Relaxed structures: EuHCl

In EuHCl, a fraction x of the Eu atoms was replaced by Ba. Every composition used one cell of 12 atoms with 4 of these sites, and the atoms and the lattice relaxed.

EuHCl (P4/nmm), spin-polarized, relaxed in PBEsol (our DFT code):
{"group": "P4/nmm", "origin": 2, "cell": {"a": 3.924, "c": 6.795}, "sites": [["Cl", "2c", 0.25, 0.25, 0.3503], ["Eu", "2c", 0.25, 0.25, 0.7979], ["H", "2a", 0.25, 0.75, 0]]}

EuHCl (P4/nmm), spin-polarized, relaxed in vdW-DF2 (VASP):
{"group": "P4/nmm", "origin": 2, "cell": {"a": 4.095, "c": 7.109}, "sites": [["Cl", "2c", 0.25, 0.25, 0.3536], ["Eu", "2c", 0.25, 0.25, 0.8007], ["H", "2a", 0.25, 0.75, 0]]}

EuHCl (P4/nmm), spin-polarized, relaxed in HSE06 (our DFT code):
{"group": "P4/nmm", "origin": 2, "cell": {"a": 4.067, "c": 6.968}, "sites": [["Cl", "2c", 0.25, 0.25, 0.3494], ["Eu", "2c", 0.25, 0.25, 0.7993], ["H", "2a", 0.25, 0.75, 0]]}

BaEu3H4Cl4 (I4mm), spin-polarized, relaxed in r2SCAN (our DFT code):
{"group": "I4mm", "cell": {"a": 5.835, "c": 14.0}, "sites": [["Ba", "2a", 0, 0, 0.3543], ["Cl", "2a", 0, 0, 0.0779], ["Cl", "2a", 0, 0, 0.5799], ["Cl", "4b", 0, 0.5, 0.4292], ["Eu", "2a", 0, 0, 0.8463], ["Eu", "4b", 0, 0.5, 0.1483], ["H", "8c", 0.2399, 0.2399, 0.7467]]}

BaEu3H4Cl4 (I4mm), spin-polarized, relaxed in HSE06 (our DFT code):
{"group": "I4mm", "cell": {"a": 5.889, "c": 14.067}, "sites": [["Ba", "2a", 0, 0, 0.3546], ["Cl", "2a", 0, 0, 0.0779], ["Cl", "2a", 0, 0, 0.5798], ["Cl", "4b", 0, 0.5, 0.4277], ["Eu", "2a", 0, 0, 0.8462], ["Eu", "4b", 0, 0.5, 0.1488], ["H", "8c", 0.2416, 0.2416, 0.7471]]}

BaEuH2Cl2 (Imma), spin-polarized, relaxed in vdW-DF2 (VASP):
{"group": "Imma", "cell": {"a": 6.061, "b": 6.117, "c": 14.492}, "sites": [["Ba", "4e", 0, 0.25, 0.1441], ["Cl", "4e", 0, 0.25, 0.4283], ["Cl", "4e", 0, 0.25, 0.9234], ["Eu", "4e", 0, 0.25, 0.6543], ["H", "8g", 0.25, 0.0194, 0.75]]}

BaEuH2Cl2 (Imma), spin-polarized, relaxed in r2SCAN (our DFT code):
{"group": "Imma", "cell": {"a": 5.964, "b": 6.019, "c": 14.098}, "sites": [["Ba", "4e", 0, 0.25, 0.1447], ["Cl", "4e", 0, 0.25, 0.4262], ["Cl", "4e", 0, 0.25, 0.9217], ["Eu", "4e", 0, 0.25, 0.6529], ["H", "8g", 0.25, 0.0208, 0.75]]}

BaEuH2Cl2 (Imma), spin-polarized, relaxed in HSE06 (our DFT code):
{"group": "Imma", "cell": {"a": 5.998, "b": 6.044, "c": 14.178}, "sites": [["Ba", "4e", 0, 0.25, 0.8554], ["Cl", "4e", 0, 0.25, 0.0783], ["Cl", "4e", 0, 0.25, 0.5747], ["Eu", "4e", 0, 0.25, 0.3467], ["H", "8g", 0.25, 0.0175, 0.25]]}

Ba3EuH4Cl4 (I4mm), spin-polarized, relaxed in r2SCAN (our DFT code):
{"group": "I4mm", "cell": {"a": 6.11, "c": 14.287}, "sites": [["Ba", "2a", 0, 0, 0.8559], ["Ba", "4b", 0, 0.5, 0.1466], ["Cl", "2a", 0, 0, 0.076], ["Cl", "2a", 0, 0, 0.5714], ["Cl", "4b", 0, 0.5, 0.4211], ["Eu", "2a", 0, 0, 0.3476], ["H", "8c", 0.2387, 0.2387, 0.2534]]}

Ba3EuH4Cl4 (I4mm), spin-polarized, relaxed in HSE06 (our DFT code):
{"group": "I4mm", "cell": {"a": 6.126, "c": 14.332}, "sites": [["Ba", "2a", 0, 0, 0.8558], ["Ba", "4b", 0, 0.5, 0.1467], ["Cl", "2a", 0, 0, 0.0766], ["Cl", "2a", 0, 0, 0.5729], ["Cl", "4b", 0, 0.5, 0.4214], ["Eu", "2a", 0, 0, 0.347], ["H", "8c", 0.2405, 0.2405, 0.2529]]}

BaHCl (P4/nmm), relaxed in PBEsol (our DFT code):
{"group": "P4/nmm", "origin": 2, "cell": {"a": 4.341, "c": 7.067}, "sites": [["Ba", "2c", 0.25, 0.25, 0.7918], ["Cl", "2c", 0.25, 0.25, 0.3425], ["H", "2a", 0.25, 0.75, 0]]}

BaHCl (P4/nmm), relaxed in vdW-DF2 (VASP):
{"group": "P4/nmm", "origin": 2, "cell": {"a": 4.462, "c": 7.428}, "sites": [["Ba", "2c", 0.25, 0.25, 0.7929], ["Cl", "2c", 0.25, 0.25, 0.3507], ["H", "2a", 0.25, 0.75, 0]]}

BaHCl (P4/nmm), relaxed in HSE06 (our DFT code):
{"group": "P4/nmm", "origin": 2, "cell": {"a": 4.402, "c": 7.243}, "sites": [["Ba", "2c", 0.25, 0.25, 0.793], ["Cl", "2c", 0.25, 0.25, 0.3457], ["H", "2a", 0.25, 0.75, 0]]}
